Au3CuSn2Sb2 (P2/m)

Au3CuSn2Sb2 was modelled from Au3CuSn4 (P2/m; itself made from AuSn by substitution) by making a 1 + 1 superlattice of Sn and Sb (010) planes ({11-20} on the underlying hexagonal axes).

How was it computed?
The geometry is from r2SCAN (VASP, 500 eV cutoff) under symmetry constraints. Values from PBE (GPAW), the machine-learned potential PET-OMAD-S and PBE+D3(BJ) (VASP) follow a separate relaxation.

Computing times, on virtual CPUs of a shared server
Method | k-points | One run
r2SCAN (VASP) | 9×7×5 | not given
r2SCAN (GPAW) | 9×7×5 | 5.5 min on 8 CPUs
PBE (GPAW) | 9×7×5 | 2.6 min on 8 CPUs
PBE+D3(BJ) (VASP) | 9×7×5 | not given
r2SCAN+rVV10 (VASP) | 9×7×5 | not given
PET-OMAD-S | n/a | under 1 s on 1 CPU
One run is the wall time to compute the 8-atom cell from scratch, at fixed geometry with those k-points, plus any analysis of its bands, orbitals and charges, which differs between methods.

The density of states is a broadened average over interpolated bands, and can be 20% or more from the value at the Fermi level itself.

Where are the atoms?
The crystal is monoclinic (P2/m). Its primitive cell in JSON:
{"lattice_angstrom": [[0.0, 0.0, -4.3061], [0.0368, -5.4677, 0.0], [-7.5951, 0.0014, 0.0]], "species": ["Cu", "Sb", "Sb", "Sn", "Sn", "Au", "Au", "Au"], "fractional": [[0.0, 0.5, 0.0], [0.5, 0.722, 0.8409], [0.5, 0.278, 0.1591], [0.0, 0.2537, 0.6768], [0.0, 0.7463, 0.3232], [0.0, 0.0, 0.0], [0.5, 0.5, 0.5], [0.5, 0.0, 0.5]]}

What is known of its stability?
At 0 K, PET-OMAD-S finds no imaginary vibration in a supercell of 32 atoms.

What does the calculation predict?
Method | Formation energy (eV/atom) | Volume per atom (Å³) | Bulk modulus (GPa) | Density of states within 0.4 eV of E_F (states/eV per atom)
r2SCAN | −0.049 | 22.35 | n/a | 0.38
PBE | −0.093 | 23.07 | n/a | 0.41
PET-OMAD-S | −0.099 | 21.78 | 89 | n/a
PBE+D3(BJ) | −0.090 | 22.01 | n/a | 0.39

It has no band gap in r2SCAN.